Crystal record: Zn3S2Te (I-4m2)

This crystal was derived from Cd3S2Se (I-4m2; itself made from CdS by substitution) by replacing Se by Te, then replacing Cd by Zn.

How was it computed?
PBE: plane-wave DFT (our DFT code), gave the structure
HSE03: hybrid DFT (VASP), at the PBE geometry
PET-OMAD-S: machine-learned potential, relaxed for itself
r2SCAN+D3(BJ): meta-GGA DFT (our DFT code), relaxed for itself

Computing times, on virtual CPUs of a shared Intel Xeon (Granite Rapids) server
Method | k-points | One run
PBE (our DFT code) | 6×6×6 | 36 s on 1 CPU
r2SCAN+D3(BJ) (our DFT code) | 6×6×6 | 31 s on 1 CPU
HSE03 (VASP) | 3×3×3 | not given
PET-OMAD-S | n/a | under 1 s on 1 CPU
One run is the wall time to compute the 6-atom cell from scratch, at fixed geometry with those k-points, plus any analysis of its bands, orbitals and charges, which differs between methods.

Spin-orbit coupling is left out of the properties listed below, though the crystal holds Te. The formation energy's elemental references include the S8 molecule.

What does the calculation predict?
Property | PBE | HSE03 | PET-OMAD-S | r2SCAN+D3(BJ)
Band gap (eV) | 1.07 | 1.86 | n/a | 1.72
Formation energy (eV/atom) | −0.649 | n/a | −0.637 | −0.809
Volume per atom (Å³) | 23.05 | n/a | 21.95 | 21.98
Bulk modulus (GPa) | 58 | n/a | 65 | 69
Harmonic-mean electron mass (m_e) | 0.126 | n/a | n/a | 0.173
Shear modulus (GPa) | 28 | n/a | 28 | 31

In PBE the gap is direct; the valence edge is mainly Te p and S p; the conduction edge is mainly Zn s and S s. The force field Stillinger-Weber disagrees on the bulk modulus, giving 90 GPa.

What is known of its stability?
At 0 K, PBE finds no imaginary vibration at the zone centre.

Where are the atoms?
The crystal is tetragonal, I-4m2 (No. 119), with a = 4.038 Å, c = 16.961 Å. Its sites are S 4f (0, 1/2, 0.0758); Te 2d (1/2, 0, 1/4); Zn 4e (0, 0, 0.3479), 2a (0, 0, 0).